Computed properties of Nb4Mo3Ir2 (P-3m1)

Nb4Mo3Ir2 was built from Nb4Mo3Ru2 (P-3m1) by replacing Ru by Ir.

We optimised the atoms and lattice with plane-wave r2SCAN in our DFT code, keeping the symmetry. We then ran the hybrid HSE06 (our DFT code) on the result. For comparison we relaxed it with PBEsol (our DFT code) and the machine-learned potential PET-OMat-S.

Computing times, on virtual CPUs of a shared AMD EPYC server
Method | k-points | One run
r2SCAN (our DFT code) | 8×8×4 | 39 s on 1 CPU
r2SCAN (VASP) | 8×8×4 | not given
PBEsol (our DFT code) | 8×8×4 | 28 s on 1 CPU
MS-PBEl (VASP) | 8×8×4 | not given
r2SCAN+rVV10 (our DFT code) | 8×8×4 | 30 s on 1 CPU
HSE06 (our DFT code) | 8×8×4 | 87 s on 6 CPUs
PET-OMat-S | n/a | under 1 s on 1 CPU
One run is the wall time to compute the 9-atom cell from scratch, at fixed geometry with those k-points, plus any analysis of its bands, orbitals and charges, which differs between methods.

HSE06 tends to make a metal's bands too wide and its moments too large, so a GGA is often nearer to measurement. The density of states is a broadened average over interpolated bands, and can be 20% or more from the value at the Fermi level itself.

Property | Method and value
Formation energy (eV/atom) | r2SCAN gives −0.233, PBEsol gives −0.191, PET-OMat-S gives −0.186
Volume per atom (Å³) | r2SCAN gives 16.29, PBEsol gives 15.96, PET-OMat-S gives 16.57
Bulk modulus (GPa) | PET-OMat-S gives 229
Density of states at E_F (states/eV per atom) | r2SCAN gives 0.83, HSE06 gives 0.64, PBEsol gives 0.90
Highest phonon at Γ (cm⁻¹) | PBEsol gives 223, PET-OMat-S gives 216

It has no band gap in r2SCAN, and the states at the Fermi level are mainly Nb d, Mo d and Ir d. It has none in HSE06 either.

At 0 K, PBEsol finds no imaginary vibration at the zone centre.

The crystal is trigonal, P-3m1 (No. 164), with a = 4.517 Å, c = 8.296 Å. Its sites are Nb 2c (0, 0, 0.333), 2d (1/3, 2/3, 0.109); Mo 1a (0, 0, 0), 2d (1/3, 2/3, 0.441); Ir 2d (2/3, 1/3, 0.222).